Relaxed structures: MoP

Superlattices of MoP and VP were built with (11-20) interfaces. Each has n planes of Mo and then n of V, and n was varied. Each stands free: its atoms and lattice relaxed, so the two kinds of layer share one in-plane lattice. The two pure crystals are given unstrained, in the same structure.

VMoP2 (Pmm2), 1 + 1 superlattice, relaxed in PBEsol:
{"group": "Pmm2", "cell": {"a": 3.148, "b": 3.153, "c": 5.451}, "sites": [["Mo", "1b", 0, 0.5, 0.5012], ["P", "1c", 0.5, 0, 0.3238], ["P", "1d", 0.5, 0.5, 0.8433], ["V", "1a", 0, 0, 0.9984]]}

VMoP2 (Pmm2), 1 + 1 superlattice, relaxed in r2SCAN+rVV10:
{"group": "Pmm2", "cell": {"a": 3.151, "b": 3.177, "c": 5.495}, "sites": [["Mo", "1b", 0, 0.5, 0.5009], ["P", "1c", 0.5, 0, 0.3244], ["P", "1d", 0.5, 0.5, 0.8426], ["V", "1a", 0, 0, 0.9988]]}

VMoP2 (Pmc21), 2 + 2 superlattice, relaxed in r2SCAN:
{"group": "Pmc2_1", "cell": {"a": 3.154, "b": 6.366, "c": 5.511}, "sites": [["Mo", "2a", 0, 0.1258, 0.001], ["P", "2b", 0.5, 0.1324, 0.6626], ["P", "2b", 0.5, 0.3827, 0.1709], ["V", "2a", 0, 0.3747, 0.4988]]}

VMoP2 (Pmc21), 2 + 2 superlattice, relaxed in PBEsol:
{"group": "Pmc2_1", "cell": {"a": 3.15, "b": 6.296, "c": 5.452}, "sites": [["Mo", "2a", 0, 0.1262, 0.0011], ["P", "2b", 0.5, 0.1329, 0.662], ["P", "2b", 0.5, 0.3835, 0.1716], ["V", "2a", 0, 0.3751, 0.4987]]}

VMoP2 (Pmm2), 3 + 3 superlattice, relaxed in r2SCAN:
{"group": "Pmm2", "cell": {"a": 3.151, "b": 9.547, "c": 5.523}, "sites": [["Mo", "1b", 0, 0.5, 0.9961], ["Mo", "2g", 0, 0.3306, 0.4989], ["P", "1c", 0.5, 0, 0.8348], ["P", "1d", 0.5, 0.5, 0.3313], ["P", "2h", 0.5, 0.1591, 0.3294], ["P", "2h", 0.5, 0.3257, 0.8367], ["V", "1a", 0, 0, 0.5044], ["V", "2g", 0, 0.1642, 0.0017]]}

VMoP2 (Pmm2), 3 + 3 superlattice, relaxed in PBEsol:
{"group": "Pmm2", "cell": {"a": 3.148, "b": 9.44, "c": 5.462}, "sites": [["Mo", "1b", 0, 0.5, 0.9958], ["Mo", "2g", 0, 0.33, 0.4989], ["P", "1c", 0.5, 0, 0.8343], ["P", "1d", 0.5, 0.5, 0.332], ["P", "2h", 0.5, 0.1583, 0.3286], ["P", "2h", 0.5, 0.325, 0.8374], ["V", "1a", 0, 0, 0.5046], ["V", "2g", 0, 0.1637, 0.0017]]}

VP (P-6m2), relaxed in r2SCAN+rVV10:
{"group": "P-6m2", "cell": {"a": 3.111, "c": 3.14}, "sites": [["P", "1b", 0, 0, 0.5], ["V", "1e", "2/3", "1/3", 0]]}
